MgAu6In (P-6m2)

This crystal was modelled from MgCu6In (Amm2) by replacing Cu by Au.

The geometry is from r2SCAN (our DFT code, 500 eV cutoff) under symmetry constraints. Values from PBEsol (our DFT code) follow a separate relaxation.

Computing times, on virtual CPUs of a shared AMD EPYC server
Method | k-points | One run
r2SCAN (our DFT code) | 8×8×8 | 82 s on 1 CPU
PBEsol (our DFT code) | 8×8×8 | 55 s on 1 CPU
OFR2 (VASP) | 8×8×8 | not given
r2SCAN+rVV10 (VASP) | 8×8×8 | not given
HSE06 (our DFT code) | 7×7×7 | 58 s on 8 CPUs
One run is the wall time to compute the 8-atom cell from scratch, at fixed geometry with those k-points, plus any analysis of its bands, orbitals and charges, which differs between methods.

The resistivity is only the part that phonons cause in a perfect, ordered crystal, by the Boltzmann equation with harmonic phonons and no thermal expansion. In tests, half of 74 compounds measured 1.1 to 2 times r2SCAN's value, or 1.2 to 2.1 times PBEsol's, in part from their defects. A quarter measured more, carbides often several times as much, and a few about a third less than was computed. Spin-orbit coupling is left out, and can matter with Au: in tests with Ta, W, Re, Ir and Pt, leaving it out put the resistivity 4 to 36% low. The mean over directions is the inverse of the mean conductivity, and is near a polycrystal's value.

The crystal is hexagonal (P-6m2). Its primitive cell in JSON:
{"lattice_angstrom": [[4.8276, 0.0, 0.0], [0.0, 2.9217, 5.0605], [0.0, -2.9217, 5.0605]], "species": ["Mg", "Au", "Au", "Au", "Au", "Au", "Au", "In"], "fractional": [[0.0, 0.0164, 0.0164], [0.0, 0.5158, 0.5158], [0.5, 0.1811, 0.1811], [0.0, 0.0176, 0.5158], [0.0, 0.5158, 0.0176], [0.5, 0.1811, 0.6872], [0.5, 0.6872, 0.1811], [0.5, 0.6831, 0.6831]]}

Property | r2SCAN | PBEsol
Formation energy (eV/atom) | −0.265 | −0.269
Volume per atom (Å³) | 17.84 | 17.42
Resistivity from phonons at 300 K (mean over directions), in μΩ cm | 10.94 | 8.88
Bulk modulus (GPa) | n/a | 140

It has no band gap in r2SCAN. It has none in HSE06 either.

At 0 K, r2SCAN finds no imaginary vibration in a supercell of 96 atoms.